Relaxed structures: Hf3TiSe8

One point defect at a time was put into a sheet of Hf3TiSe8: Se vacancy (site 2 of 4); Se vacancy (site 4 of 4); Hf vacancy (site 2 of 2). The perfect cell has 36 atoms. Its lattice was held, and the atoms relaxed.

A sheet of Hf3TiSe8, relaxed in r2SCAN:
36
Lattice="12.9022 0 0 0 11.1878 0 0 0 16.2328" pbc="T T F"
Se 2.167 0 6.539
Se 2.167 3.729 6.539
Se 2.167 7.459 6.539
Se 8.525 0 6.592
Se 5.464 1.865 6.61
Se 11.799 1.865 6.56
Se 8.525 3.729 6.592
Se 5.464 5.594 6.61
Se 11.799 5.594 6.56
Se 8.525 7.459 6.592
Se 5.464 9.323 6.61
Se 11.799 9.323 6.56
Hf 0 0 8.116
Ti 6.451 0 8.116
Hf 3.275 1.865 8.094
Hf 9.628 1.865 8.138
Hf 0 3.729 8.116
Ti 6.451 3.729 8.116
Hf 3.275 5.594 8.094
Hf 9.628 5.594 8.138
Hf 0 7.459 8.116
Ti 6.451 7.459 8.116
Hf 3.275 9.323 8.094
Hf 9.628 9.323 8.138
Se 4.377 0 9.641
Se 7.438 1.865 9.623
Se 4.377 3.729 9.641
Se 7.438 5.594 9.623
Se 4.377 7.459 9.641
Se 7.438 9.323 9.623
Se 10.736 0 9.694
Se 1.103 1.865 9.673
Se 10.736 3.729 9.694
Se 1.103 5.594 9.673
Se 10.736 7.459 9.694
Se 1.103 9.323 9.673

A neutral Se vacancy (site 2 of 4) in a sheet of Hf3TiSe8, 36-atom cell, relaxed in r2SCAN:
35
Lattice="12.9022 0 0 0 11.1878 0 0 0 16.2328" pbc="T T F"
Se 11.969 1.865 6.461
Se 5.315 5.709 6.479
Se 5.315 9.208 6.479
Se 2.181 0.008 6.585
Se 8.492 0.035 6.645
Se 2.181 3.721 6.585
Se 8.492 3.694 6.645
Se 11.817 5.586 6.591
Se 2.134 7.459 6.573
Se 8.527 7.459 6.569
Se 11.817 9.331 6.591
Se 5.595 1.865 6.793
Hf 9.933 1.865 7.888
Ti 6.307 4.094 7.934
Ti 6.307 10.823 7.934
Hf 3.361 1.865 8.142
Hf 9.592 5.592 8.139
Ti 6.438 7.459 8.112
Hf 12.828 7.459 8.136
Hf 9.592 9.325 8.139
Hf 0.092 3.766 8.178
Hf 3.221 5.649 8.163
Hf 3.221 9.268 8.163
Hf 0.092 11.151 8.178
Se 10.704 0.077 9.639
Se 10.704 3.652 9.639
Se 4.456 3.775 9.634
Se 7.432 5.587 9.625
Se 7.432 9.33 9.625
Se 4.456 11.142 9.634
Se 1.145 1.865 9.715
Se 1.076 5.604 9.75
Se 4.348 7.459 9.702
Se 10.703 7.459 9.719
Se 1.076 9.313 9.75

A neutral Se vacancy (site 2 of 4) in a sheet of Hf3TiSe8, 36-atom cell, relaxed in PBEsol:
35
Lattice="12.6522 0 0 0 10.9723 0 0 0 16.2328" pbc="T T F"
Se 11.75 1.829 6.447
Se 5.221 5.606 6.475
Se 8.341 7.315 6.54
Se 5.221 9.024 6.475
Se 2.14 0.004 6.566
Se 8.32 0.04 6.604
Se 8.32 3.618 6.604
Se 2.14 3.654 6.566
Se 11.597 5.484 6.563
Se 2.114 7.315 6.562
Se 11.597 9.146 6.563
Se 5.469 1.829 6.727
Hf 9.743 1.829 7.895
Ti 6.176 3.982 7.917
Ti 6.176 10.647 7.917
Hf 3.281 1.829 8.149
Hf 9.413 5.475 8.117
Ti 6.326 7.315 8.129
Hf 9.413 9.154 8.117
Hf 0.092 3.694 8.181
Hf 3.152 5.54 8.19
Hf 12.578 7.315 8.151
Hf 3.152 9.089 8.19
Hf 0.092 10.935 8.181
Se 7.268 5.478 9.627
Se 7.268 9.152 9.627
Se 10.484 0.071 9.663
Se 1.131 1.829 9.746
Se 10.484 3.587 9.663
Se 4.399 3.691 9.66
Se 4.276 7.315 9.742
Se 10.483 7.315 9.733
Se 4.399 10.938 9.66
Se 1.053 5.495 9.792
Se 1.053 9.135 9.792

A neutral Se vacancy (site 4 of 4) in a sheet of Hf3TiSe8, 36-atom cell, relaxed in r2SCAN:
35
Lattice="12.9022 0 0 0 11.1878 0 0 0 16.2328" pbc="T T F"
Se 5.639 1.865 6.485
Se 11.71 5.727 6.473
Se 11.71 9.19 6.473
Se 2.141 0.07 6.622
Se 11.834 1.865 6.562
Se 2.141 3.659 6.622
Se 8.548 3.755 6.609
Se 5.471 5.608 6.621
Se 2.152 7.459 6.576
Se 8.53 7.459 6.627
Se 5.471 9.309 6.621
Se 8.548 11.162 6.609
Hf 3.627 1.865 7.891
Hf 12.733 3.951 7.87
Hf 12.733 10.966 7.87
Hf 3.313 5.583 8.101
Hf 3.313 9.334 8.101
Hf 9.592 1.865 8.156
Ti 6.531 3.786 8.168
Hf 9.525 5.631 8.234
Hf 0.029 7.459 8.205
Ti 6.398 7.459 8.151
Hf 9.525 9.286 8.234
Ti 6.531 11.131 8.168
Se 4.342 0.059 9.632
Se 4.342 3.67 9.632
Se 1.048 5.505 9.637
Se 1.048 9.412 9.637
Se 10.837 0.01 9.658
Se 7.482 1.865 9.668
Se 10.837 3.719 9.658
Se 7.421 5.585 9.736
Se 4.333 7.459 9.691
Se 7.421 9.332 9.736
Se 10.731 7.459 9.75

A neutral Se vacancy (site 4 of 4) in a sheet of Hf3TiSe8, 36-atom cell, relaxed in PBEsol:
35
Lattice="12.6522 0 0 0 10.9723 0 0 0 16.2328" pbc="T T F"
Se 5.552 1.829 6.477
Se 11.585 1.829 6.515
Se 11.468 5.623 6.468
Se 2.098 7.315 6.549
Se 11.468 9.007 6.468
Se 2.103 0.063 6.573
Se 2.103 3.595 6.573
Se 8.37 3.687 6.59
Se 5.381 5.505 6.599
Se 8.371 7.315 6.612
Se 5.381 9.125 6.599
Se 8.37 10.943 6.59
Hf 3.55 1.829 7.885
Hf 12.489 3.859 7.875
Hf 12.489 10.77 7.875
Hf 3.24 5.47 8.093
Hf 3.24 9.16 8.093
Hf 9.41 1.829 8.154
Ti 6.413 3.719 8.172
Hf 9.352 5.528 8.245
Hf 0.034 7.315 8.218
Ti 6.269 7.315 8.151
Hf 9.352 9.102 8.245
Ti 6.413 10.91 8.172
Se 4.26 0.061 9.646
Se 4.26 3.596 9.646
Se 10.635 0.016 9.686
Se 7.326 1.829 9.685
Se 10.635 3.642 9.686
Se 1.034 5.385 9.663
Se 4.258 7.315 9.702
Se 1.034 9.245 9.663
Se 7.261 5.476 9.759
Se 10.518 7.315 9.797
Se 7.261 9.153 9.759

A neutral Hf vacancy (site 2 of 2) in a sheet of Hf3TiSe8, 36-atom cell, relaxed in r2SCAN:
35
Lattice="12.9022 0 0 0 11.1878 0 0 0 16.2328" pbc="T T F"
Se 11.76 2.033 6.538
Se 2.187 3.751 6.538
Se 11.755 5.594 6.505
Se 2.187 7.437 6.538
Se 11.76 9.155 6.538
Se 8.505 0 6.565
Se 5.456 1.858 6.616
Se 8.5 3.746 6.572
Se 5.478 5.594 6.604
Se 8.5 7.442 6.572
Se 5.456 9.33 6.616
Se 2.134 0 6.665
Ti 6.451 0 8.116
Hf 3.205 1.837 8.122
Hf 9.697 1.837 8.111
Hf 0 3.734 8.116
Ti 6.451 3.682 8.116
Hf 3.314 5.594 8.093
Hf 9.589 5.594 8.139
Hf 0 7.454 8.116
Ti 6.451 7.506 8.116
Hf 3.205 9.351 8.122
Hf 9.697 9.351 8.111
Se 10.768 0 9.568
Se 7.446 1.858 9.617
Se 7.424 5.594 9.629
Se 7.446 9.33 9.617
Se 4.397 0 9.668
Se 1.142 2.033 9.695
Se 4.402 3.746 9.661
Se 10.715 3.751 9.695
Se 1.147 5.594 9.728
Se 4.402 7.442 9.661
Se 10.715 7.437 9.695
Se 1.142 9.155 9.695

A neutral Hf vacancy (site 2 of 2) in a sheet of Hf3TiSe8, 36-atom cell, relaxed in PBEsol:
35
Lattice="12.6522 0 0 0 10.9723 0 0 0 16.2328" pbc="T T F"
Se 2.165 0 6.548
Se 11.549 1.929 6.537
Se 2.143 3.68 6.513
Se 11.537 5.486 6.496
Se 2.143 7.292 6.513
Se 11.549 9.043 6.537
Se 8.34 0 6.551
Se 5.365 1.817 6.59
Se 8.338 3.658 6.553
Se 5.378 5.486 6.594
Se 8.338 7.314 6.553
Se 5.365 9.155 6.59
Ti 6.326 0 8.116
Hf 3.139 1.794 8.104
Hf 9.513 1.794 8.128
Hf 0 3.639 8.116
Ti 6.326 3.61 8.116
Hf 3.241 5.486 8.106
Hf 9.411 5.486 8.126
Hf 0 7.333 8.116
Ti 6.326 7.362 8.116
Hf 3.139 9.178 8.104
Hf 9.513 9.178 8.128
Se 7.287 1.817 9.643
Se 7.274 5.486 9.639
Se 7.287 9.155 9.643
Se 4.312 0 9.682
Se 10.487 0 9.684
Se 1.103 1.929 9.696
Se 4.314 3.658 9.679
Se 10.509 3.68 9.72
Se 1.115 5.486 9.736
Se 4.314 7.314 9.679
Se 10.509 7.292 9.72
Se 1.103 9.043 9.696
